Relaxed structures: Sr6PtBi2

Films of Sr6PtBi2 with (10-10) faces were cut to different thicknesses. Each has the bulk's composition, and bare surfaces. Indices refer to the conventional cell of the ordered crystal (P-62m). The in-plane lattice was held at the bulk's, and all atoms relaxed.

Sr6PtBi2 (P-62m), relaxed in PBEsol:
{"group": "P-62m", "cell": {"a": 8.795, "c": 4.728}, "sites": [["Bi", "2d", "1/3", "2/3", 0.5], ["Pt", "1a", 0, 0, 0], ["Sr", "3f", 0, 0.4036, 0], ["Sr", "3g", 0, 0.7584, 0.5]]}

The (10-10) surface of Sr6PtBi2 (P-62m), 7.6 Å film, relaxed in r2SCAN:
9
Lattice="8.8889 0 0 0 4.8067 0 0 0 19.1479" pbc="T T F"
Sr 6.832 0 6.235
Bi 8.767 2.403 7.252
Sr 3.226 2.403 7.465
Sr 0.863 0 9.574
Pt 4.094 0 9.574
Sr 6.282 2.403 9.574
Sr 3.226 2.403 11.683
Bi 8.767 2.403 11.896
Sr 6.832 0 12.913

The (10-10) surface of Sr6PtBi2 (P-62m), 7.6 Å film, relaxed in PBEsol:
9
Lattice="8.7953 0 0 0 4.7276 0 0 0 19.1479" pbc="T T F"
Sr 6.634 0 6.428
Bi 8.688 2.364 7.226
Sr 3.212 2.364 7.562
Sr 0.83 0 9.574
Pt 4.184 0 9.574
Sr 6.292 2.364 9.574
Sr 3.212 2.364 11.586
Bi 8.688 2.364 11.922
Sr 6.634 0 12.72

The (10-10) surface of Sr6PtBi2 (P-62m), 15.2 Å film, relaxed in r2SCAN:
18
Lattice="8.8889 0 0 0 4.8067 0 0 0 26.7648" pbc="T T F"
Sr 6.945 0 6.334
Bi 0.083 2.403 7.269
Sr 3.397 2.403 7.424
Sr 6.467 2.403 9.504
Sr 0.804 0 9.598
Pt 4.369 0 9.705
Sr 3.196 2.403 11.35
Bi 8.708 2.403 12.153
Sr 6.03 0 12.618
Sr 1.586 0 14.147
Bi 4.263 2.403 14.611
Sr 7.641 2.403 15.415
Pt 8.814 0 17.06
Sr 5.249 0 17.167
Sr 2.022 2.403 17.261
Sr 7.841 2.403 19.341
Bi 4.528 2.403 19.496
Sr 2.501 0 20.431

The (10-10) surface of Sr6PtBi2 (P-62m), 15.2 Å film, relaxed in PBEsol:
18
Lattice="8.7953 0 0 0 4.7276 0 0 0 26.7648" pbc="T T F"
Sr 6.697 0 6.573
Bi 0.03 2.364 7.316
Sr 3.332 2.364 7.508
Sr 0.815 0 9.621
Pt 4.362 0 9.568
Sr 6.42 2.364 9.593
Sr 3.217 2.364 11.331
Bi 8.67 2.364 12.175
Sr 6.035 0 12.661
Sr 1.637 0 14.104
Bi 4.273 2.364 14.59
Sr 7.614 2.364 15.433
Sr 5.213 0 17.144
Pt 8.76 0 17.197
Sr 2.023 2.364 17.172
Sr 7.73 2.364 19.257
Bi 4.427 2.364 19.449
Sr 2.3 0 20.192

The (10-10) surface of Sr6PtBi2 (P-62m), 22.9 Å film, relaxed in r2SCAN:
27
Lattice="8.8889 0 0 0 4.8067 0 0 0 34.3818" pbc="T T F"
Sr 7.01 0 6.284
Bi 0.146 2.403 7.217
Sr 3.462 2.403 7.384
Sr 6.533 2.403 9.457
Sr 0.872 0 9.553
Pt 4.443 0 9.676
Sr 3.274 2.403 11.314
Bi 8.773 2.403 12.09
Sr 6.1 0 12.582
Sr 1.669 0 14.071
Bi 4.312 2.403 14.61
Sr 7.674 2.403 15.328
Sr 5.153 0 17.191
Pt 8.74 0 17.191
Sr 2.016 2.403 17.191
Sr 7.674 2.403 19.053
Bi 4.312 2.403 19.771
Sr 1.669 0 20.311
Sr 6.1 0 21.8
Bi 8.773 2.403 22.292
Sr 3.274 2.403 23.068
Pt 4.443 0 24.706
Sr 0.872 0 24.829
Sr 6.533 2.403 24.925
Sr 3.462 2.403 26.998
Bi 0.146 2.403 27.164
Sr 7.01 0 28.098

The (10-10) surface of Sr6PtBi2 (P-62m), 22.9 Å film, relaxed in PBEsol:
27
Lattice="8.7953 0 0 0 4.7276 0 0 0 34.3818" pbc="T T F"
Sr 6.763 0 6.55
Bi 0.084 2.364 7.302
Sr 3.387 2.364 7.518
Sr 0.87 0 9.616
Pt 4.409 0 9.594
Sr 6.468 2.364 9.583
Sr 3.267 2.364 11.35
Bi 8.717 2.364 12.143
Sr 6.07 0 12.652
Sr 1.681 0 14.112
Bi 4.296 2.364 14.631
Sr 7.629 2.364 15.355
Sr 5.146 0 17.191
Pt 8.679 0 17.191
Sr 2.026 2.364 17.191
Sr 7.629 2.364 19.027
Bi 4.296 2.364 19.751
Sr 1.681 0 20.27
Sr 6.07 0 21.73
Bi 8.717 2.364 22.239
Sr 3.267 2.364 23.032
Sr 0.87 0 24.766
Pt 4.409 0 24.787
Sr 6.468 2.364 24.799
Sr 3.387 2.364 26.863
Bi 0.084 2.364 27.08
Sr 6.763 0 27.831
